Crystal record: TaNbW4Mo10 (P4/mmm)

TaNbW4Mo10 was built from NbW2Mo5 (I4/mmm) by replacing 50% of the Nb by Ta in an ordered pattern.

How was it computed?
We optimised the atoms and lattice with plane-wave r2SCAN in our DFT code, keeping the symmetry. For comparison we relaxed it with the hybrid HSE06 (our DFT code), PBEsol (our DFT code) and the machine-learned potential PET-OMAD-S.

Computing times, on virtual CPUs of a shared AMD EPYC server
Method | k-points | One run
r2SCAN (our DFT code) | 5×5×5 | 60 s on 1 CPU
r2SCAN (VASP) | 5×5×5 | not given
PBEsol (our DFT code) | 5×5×5 | 42 s on 1 CPU
r2SCAN (our DFT code, second run) | 5×5×5 | 76 s on 2 CPUs
TM (VASP) | 5×5×5 | not given
HSE06 (our DFT code) | 5×5×5 | 51 s on 8 CPUs
PET-OMAD-S | n/a | 1 s on 1 CPU
One run is the wall time to compute the 16-atom cell from scratch, at fixed geometry with those k-points, plus any analysis of its bands, orbitals and charges, which differs between methods.

HSE06 tends to make a metal's bands too wide and its moments too large, so a GGA is often nearer to measurement. The density of states is a broadened average over interpolated bands, and can be 20% or more from the value at the Fermi level itself.

Where are the atoms?
data_TaNbW4Mo10
_symmetry_space_group_name_H-M 'P4/mmm'
_symmetry_Int_Tables_number 123
_cell_length_a 6.341
_cell_length_b 6.341
_cell_length_c 6.337
_cell_angle_alpha 90
_cell_angle_beta 90
_cell_angle_gamma 90
loop_
_atom_site_label
_atom_site_fract_x
_atom_site_fract_y
_atom_site_fract_z
Ta1 0 0 0
Nb1 0.5 0.5 0.5
Mo1 0 0 0.5
Mo2 0.5 0.5 0
Mo3 0.2502 0.2502 0.2501
W1 0 0.5 0
W2 0 0.5 0.5

What is known of its stability?
At 0 K, PBEsol finds no imaginary vibration at the zone centre.

What does the calculation predict?
Property | r2SCAN | HSE06 | PBEsol | PET-OMAD-S
Formation energy (eV/atom) | −0.069 | −0.076 | −0.070 | −0.053
Volume per atom (Å³) | 15.93 | 15.75 | 15.63 | 15.66
Bulk modulus (GPa) | n/a | n/a | 284 | 258
Density of states within 0.4 eV of E_F (states/eV per atom) | 0.46 | 0.37 | 0.49 | n/a
Shear modulus (GPa) | n/a | n/a | 138 | 97
Debye temperature from elasticity (K) | n/a | n/a | 432 | 363

It has no band gap in r2SCAN, and the states at the Fermi level are mainly Mo d. It has none in HSE06 either.